Computed properties of V3GaO8 (Cm)

The starting structure is a calculated one from the Alexandria database (agm006004625).

How was it computed?
Structure relaxed by r2SCAN in the program VASP.

Computing times, on virtual CPUs of a shared Intel Xeon server
Method | k-points | One run
r2SCAN (VASP) | 8×8×4 | 3.6 min on 16 CPUs
SCAN (VASP) | 8×8×4 | 5.2 min on 12 CPUs
HSE06 (VASP) | 4×4×3 | 85 min on 16 CPUs
One run is the wall time to compute the 12-atom cell from scratch, at fixed geometry with those k-points, plus any analysis of its bands, orbitals and charges, which differs between methods.

r2SCAN often misses the gap of magnetic compounds like this one. The spins were started parallel.

Where are the atoms?
The crystal is monoclinic, Cm (No. 8), with a = 11.951 Å, b = 3.681 Å, c = 6.420 Å, β = 106.9°. Its sites are O 2a (0.0658, 0, 0.307), 2a (0.1440, 0, 0.937), 2a (0.2546, 0, 0.663), 2a (0.3374, 0, 0.309), 2a (0.4561, 0, 0.943), 2a (0.5650, 0, 0.608), 2a (0.8292, 0, 0.007), 2a (0.9383, 0, 0.641); V 2a (0.0978, 0, 0.577), 2a (0.2951, 0, 0.006), 2a (0.3964, 0, 0.584); Ga 2a (0.9974, 0, 0.000). V has 6 O at 1.66 to 2.22 Å; Ga has 6 O at 1.90 to 2.21 Å.

What does the calculation predict?
Property | r2SCAN
Formation energy (eV/atom) | −2.496
Spin moment per atom (μB) | 0.17
Volume per atom (Å³) | 11.26

It has no band gap in r2SCAN.